Relaxed structures: RbBS2

The outermost plane of Rb on both faces of a (11-20) film of RbBS2 was replaced by Na, K or Cs. The film has 24 atoms in its cell. They relaxed, at the in-plane lattice that an earlier step gave it.

A (11-20) film of RbBS2, about 8 Å thick, relaxed in PBEsol:
24
Lattice="8.8924 0 0 -2.9641 9.1418 0 0 0 20.1392" pbc="T T F"
Rb 3.217 2.157 6.789
S 5.187 4.571 6.807
Rb -1.735 6.985 6.789
S 0.741 4.571 7.866
S 0.384 1.466 8.021
S 1.098 7.675 8.021
B 5.187 4.571 8.567
B 0.507 3.035 8.859
B 0.975 6.106 8.859
S 4.913 2.979 9.45
S 5.461 6.163 9.45
Rb 6.669 0 9.572
Rb 2.223 0 10.567
S 0.467 2.979 10.689
S 1.015 6.163 10.689
B 4.954 3.035 11.28
B 5.421 6.106 11.28
B 0.741 4.571 11.572
S 4.83 1.466 12.118
S 5.544 7.675 12.118
S 5.187 4.571 12.273
Rb 7.663 2.157 13.35
S 0.741 4.571 13.332
Rb 2.711 6.985 13.35

A (11-20) film of RbBS2, about 8 Å thick, with Na for the outermost Rb, relaxed in PBEsol:
24
Lattice="8.8924 0 0 -2.9641 9.1418 0 0 0 19.5589" pbc="T T F"
S 5.187 4.571 6.404
Na 2.949 2.952 6.838
Na -1.467 6.189 6.838
S 0.741 4.571 7.734
S 0.761 1.486 7.842
S 0.721 7.656 7.842
B 5.187 4.571 8.169
B 0.609 3.012 8.712
B 0.873 6.13 8.712
S 4.85 2.979 9.024
S 5.524 6.163 9.024
Rb 6.669 0 9.055
Rb 2.223 0 10.504
S 0.404 2.979 10.535
S 1.078 6.163 10.535
B 5.056 3.012 10.847
B 5.319 6.13 10.847
B 0.741 4.571 11.39
S 5.207 1.486 11.717
S 5.167 7.656 11.717
S 5.187 4.571 11.825
Na 7.395 2.952 12.721
Na 2.979 6.189 12.721
S 0.741 4.571 13.155

A (11-20) film of RbBS2, about 8 Å thick, with K for the outermost Rb, relaxed in PBEsol:
24
Lattice="8.8924 0 0 -2.9641 9.1418 0 0 0 19.5589" pbc="T T F"
S 5.187 4.571 6.324
K 2.93 2.6 6.536
K -1.448 6.541 6.536
S 0.741 4.571 7.794
S 0.448 1.488 7.892
S 1.034 7.654 7.892
B 5.187 4.571 8.088
B 0.516 3.025 8.771
B 0.966 6.117 8.771
S 4.899 2.974 8.957
S 5.476 6.168 8.957
Rb 6.669 0 9.202
Rb 2.223 0 10.357
S 0.453 2.974 10.601
S 1.029 6.168 10.601
B 4.963 3.025 10.788
B 5.412 6.117 10.788
B 0.741 4.571 11.471
S 4.894 1.488 11.667
S 5.481 7.654 11.667
S 5.187 4.571 11.765
K 7.377 2.6 13.023
K 2.998 6.541 13.023
S 0.741 4.571 13.235

A (11-20) film of RbBS2, about 8 Å thick, with Cs for the outermost Rb, relaxed in PBEsol:
24
Lattice="8.8924 0 0 -2.9641 9.1418 0 0 0 19.5589" pbc="T T F"
Cs 3.389 1.883 6.366
Cs -1.907 7.259 6.366
S 5.187 4.571 6.579
S 0.741 4.571 7.51
S 0.355 1.467 7.677
S 1.127 7.675 7.677
B 5.187 4.571 8.338
B 0.507 3.042 8.508
B 0.975 6.1 8.508
S 4.928 2.978 9.222
S 5.446 6.164 9.222
Rb 6.669 0 9.329
Rb 2.223 0 10.23
S 0.482 2.978 10.337
S 1 6.164 10.337
B 4.953 3.042 11.051
B 5.421 6.1 11.051
B 0.741 4.571 11.221
S 4.802 1.467 11.882
S 5.573 7.675 11.882
S 5.187 4.571 12.049
S 0.741 4.571 12.98
Cs 7.835 1.883 13.193
Cs 2.539 7.259 13.193
